Relaxed structures: Cu2FeGeSe4

In Cu2FeGeSe4, every Cu atom was replaced by Li, Ag or Au. Each began in the structure of Cu2FeGeSe4, and the atoms and the lattice relaxed within its symmetry.

Cu2FeGeSe4 (Pmn21), spin-polarized, not the ground state, relaxed in PBEsol (VASP):
{"group": "Pmn2_1", "cell": {"a": 7.798, "b": 6.715, "c": 6.45}, "sites": [["Cu", "4b", 0.2484, 0.826, 0], ["Fe", "2a", 0, 0.6649, 0.5086], ["Ge", "2a", 0, 0.331, 0.0057], ["Se", "2a", 0, 0.3325, 0.6248], ["Se", "2a", 0, 0.6702, 0.1389], ["Se", "4b", 0.2435, 0.8416, 0.6316]]}
